Tetragonal Ti5ZnCd2 from first principles

This crystal was modelled from Ti5ZnGa2 (I4/mmm) by replacing Ga by Cd.

How was it computed?
VASP relaxed the cell in r2SCAN, with PBE PAW potentials (Ti_sv, Zn, Cd), a 450 eV cutoff, Gaussian smearing of 0.1 eV. That geometry also served for BEEF-vdW (VASP). A copy was also relaxed with PBEsol (Quantum ESPRESSO) and the machine-learned potential PET-OMAD-S.

Computing times, on virtual CPUs of a shared Intel Xeon server
Method | k-points | One run
r2SCAN (VASP) | 10×10×10 | not given
r2SCAN (GPAW) | 10×10×10 | 15 min on 8 CPUs
PBEsol (Quantum ESPRESSO) | 10×10×10 | not given
BEEF-vdW (VASP) | 10×10×10 | not given
PET-OMAD-S | n/a | under 1 s on 1 CPU
One run is the wall time to compute the 8-atom cell from scratch, at fixed geometry with those k-points, plus any analysis of its bands, orbitals and charges, which differs between methods.

BEEF-vdW is a GGA with nonlocal correlation for dispersion forces, fitted with surface chemistry in mind. The density of states is a broadened average over interpolated bands, and can be 20% or more from the value at the Fermi level itself.

Where are the atoms?
The crystal is tetragonal, I4/mmm (No. 139), with a = 3.976 Å, c = 17.461 Å. Its sites are Ti 2a (0, 0, 0), 8g (0, 1/2, 0.1148); Zn 2b (0, 0, 1/2); Cd 4e (0, 0, 0.2521).

What does the calculation predict?
Formation energy (eV/atom): r2SCAN gives −0.066, PBEsol gives −0.088, PET-OMAD-S gives −0.090
Volume per atom (Å³): r2SCAN gives 17.25, PBEsol gives 16.67, PET-OMAD-S gives 16.64
Bulk modulus (GPa): PET-OMAD-S gives 102
Density of states at E_F (states/eV per atom): r2SCAN gives 1.01, PBEsol gives 1.03, BEEF-vdW gives 1.10

It has no band gap in r2SCAN, and the states at the Fermi level are mainly Ti d.

What is known of its stability?
At 0 K, PET-OMAD-S finds no imaginary vibration in a supercell of 32 atoms.